Relaxed structures: HfTi4MoN6

Films of HfTi4MoN6 with (100) faces were cut to different thicknesses. Each has the bulk's composition, and bare surfaces. Indices refer to the conventional cell of the ordered crystal (C2/m). The in-plane lattice was held at the bulk's, and all atoms relaxed.

HfTi4MoN6 (C2/m), relaxed in r2SCAN+D3(BJ)-ATM:
{"group": "C2/m", "cell": {"a": 10.068, "b": 3.026, "c": 8.627, "beta": 115.03}, "sites": [["Hf", "2a", 0, 0, 0], ["Mo", "2c", 0, 0, 0.5], ["N", "4i", 0.0012, 0, 0.7507], ["N", "4i", 0.173, 0.5, 0.0888], ["N", "4i", 0.1767, 0.5, 0.5879], ["Ti", "4i", 0.1575, 0.5, 0.3401], ["Ti", "4i", 0.165, 0.5, 0.8207]]}

The (100) surface of HfTi4MoN6 (C2/m), 4.5 Å film, relaxed in r2SCAN:
12
Lattice="8.648 0 0 0 3.0313 0 0 0 16.1633" pbc="T T F"
N 6.41 0 6.474
N 2.493 0 6.601
Ti 8.301 0 6.581
Ti 4.38 0 6.861
N 8.604 1.516 7.911
Hf 2.145 1.516 8.082
Mo 6.469 1.516 8.082
N 4.334 1.516 8.252
Ti 8.558 0 9.302
N 1.797 0 9.562
Ti 4.637 0 9.583
N 6.527 0 9.69

The (100) surface of HfTi4MoN6 (C2/m), 4.5 Å film, relaxed in PBEsol:
12
Lattice="8.5781 0 0 0 3.0143 0 0 0 16.1633" pbc="T T F"
N 6.389 0 6.491
N 2.409 0 6.575
Ti 8.301 0 6.645
Ti 4.326 0 6.814
N 8.529 1.507 7.976
Hf 2.128 1.507 8.082
Mo 6.417 1.507 8.082
N 4.305 1.507 8.188
Ti 8.507 0 9.349
Ti 4.532 0 9.518
N 1.846 0 9.588
N 6.444 0 9.673

The (100) surface of HfTi4MoN6 (C2/m), 4.5 Å film, relaxed in r2SCAN+D3(BJ)-ATM:
12
Lattice="8.6285 0 0 0 3.0254 0 0 0 16.1633" pbc="T T F"
N 6.401 0 6.473
N 2.475 0 6.596
Ti 8.294 0 6.59
Ti 4.368 0 6.851
N 8.586 1.513 7.922
Hf 2.14 1.513 8.082
Mo 6.454 1.513 8.082
N 4.323 1.513 8.242
Ti 8.541 0 9.312
N 1.805 0 9.567
Ti 4.614 0 9.573
N 6.507 0 9.69

The (100) surface of HfTi4MoN6 (C2/m), 9.1 Å film, relaxed in r2SCAN+D3(BJ)-ATM:
24
Lattice="8.6285 0 0 0 3.0254 0 0 0 20.6981" pbc="T T F"
N 2.427 0 6.525
N 6.417 0 6.514
Ti 8.329 0 6.671
Ti 4.426 0 6.806
Hf 2.133 1.513 7.886
N 8.619 1.513 7.985
N 4.322 1.513 8.128
Mo 6.479 1.513 8.098
Ti 8.52 0 9.497
N 2.126 0 9.605
Ti 4.362 0 9.611
N 6.447 0 9.738
N 8.601 1.513 10.96
Ti 2.058 1.513 11.088
N 4.294 1.513 11.093
Ti 6.529 1.513 11.201
N 2.098 0 12.57
Mo 8.569 0 12.6
N 6.43 0 12.713
Hf 4.287 0 12.812
Ti 1.995 1.513 13.892
Ti 6.719 1.513 14.027
N 0.003 1.513 14.184
N 3.993 1.513 14.173

The (100) surface of HfTi4MoN6 (C2/m), 13.6 Å film, relaxed in r2SCAN:
36
Lattice="8.648 0 0 0 3.0313 0 0 0 25.2329" pbc="T T F"
N 2.441 0 6.502
N 6.445 0 6.477
Ti 8.362 0 6.635
Ti 4.453 0 6.777
Hf 2.147 1.516 7.86
N 8.643 1.516 7.961
N 4.339 1.516 8.087
Mo 6.497 1.516 8.072
Ti 8.564 0 9.451
N 2.114 0 9.599
Ti 4.387 0 9.58
N 6.481 0 9.711
N 4.309 1.516 11.042
N 8.624 1.516 10.976
Ti 2.034 1.516 11.098
Ti 6.58 1.516 11.19
N 2.128 0 12.58
Hf 4.29 0 12.616
Mo 8.614 0 12.616
N 6.451 0 12.652
Ti 1.999 1.516 14.043
Ti 6.545 1.516 14.135
N 4.27 1.516 14.19
N 8.604 1.516 14.257
N 2.099 0 15.522
N 6.465 0 15.634
Ti 4.193 0 15.653
Ti 0.016 0 15.782
N 4.24 1.516 17.146
Mo 2.083 1.516 17.161
N 8.584 1.516 17.272
Hf 6.433 1.516 17.373
Ti 4.127 0 18.456
Ti 0.217 0 18.598
N 6.138 0 18.731
N 2.134 0 18.756

The (100) surface of HfTi4MoN6 (C2/m), 13.6 Å film, relaxed in PBEsol:
36
Lattice="8.5781 0 0 0 3.0143 0 0 0 25.2329" pbc="T T F"
N 2.362 0 6.525
N 6.402 0 6.521
Ti 8.339 0 6.705
Ti 4.392 0 6.793
Hf 2.127 1.507 7.919
N 8.557 1.507 8.018
N 4.304 1.507 8.099
Mo 6.435 1.507 8.098
Ti 8.508 0 9.5
N 2.099 0 9.635
Ti 4.329 0 9.592
N 6.422 0 9.708
N 4.269 1.507 11.039
N 8.547 1.507 11.009
Ti 2.036 1.507 11.123
Ti 6.497 1.507 11.182
N 2.101 0 12.596
Hf 4.255 0 12.616
N 6.409 0 12.637
Mo 8.544 0 12.616
Ti 2.013 1.507 14.051
Ti 6.474 1.507 14.109
N 4.241 1.507 14.194
N 8.541 1.507 14.224
N 2.088 0 15.525
Ti 4.181 0 15.641
N 6.411 0 15.598
Ti 0.002 0 15.733
Mo 2.075 1.507 17.135
N 4.207 1.507 17.134
N 8.532 1.507 17.215
Hf 6.383 1.507 17.314
Ti 4.118 0 18.44
Ti 0.172 0 18.528
N 2.109 0 18.712
N 6.149 0 18.707

The (100) surface of HfTi4MoN6 (C2/m), 13.6 Å film, relaxed in r2SCAN+D3(BJ)-ATM:
36
Lattice="8.6285 0 0 0 3.0254 0 0 0 25.2329" pbc="T T F"
N 2.428 0 6.509
N 6.432 0 6.486
Ti 8.351 0 6.647
Ti 4.44 0 6.783
Hf 2.141 1.513 7.873
N 8.623 1.513 7.974
N 4.329 1.513 8.093
Mo 6.482 1.513 8.081
Ti 8.545 0 9.461
N 2.112 0 9.605
Ti 4.374 0 9.585
N 6.465 0 9.715
N 4.299 1.513 11.044
N 8.604 1.513 10.981
Ti 2.033 1.513 11.102
Ti 6.562 1.513 11.191
N 2.123 0 12.581
Hf 4.28 0 12.616
Mo 8.594 0 12.616
N 6.437 0 12.652
Ti 1.998 1.513 14.041
Ti 6.527 1.513 14.131
N 4.262 1.513 14.189
N 8.585 1.513 14.252
N 2.095 0 15.518
Ti 4.186 0 15.648
N 6.448 0 15.628
Ti 0.015 0 15.772
N 4.231 1.513 17.14
Mo 2.078 1.513 17.152
N 8.565 1.513 17.259
Hf 6.419 1.513 17.36
Ti 4.12 0 18.45
Ti 0.209 0 18.586
N 2.128 0 18.747
N 6.132 0 18.724
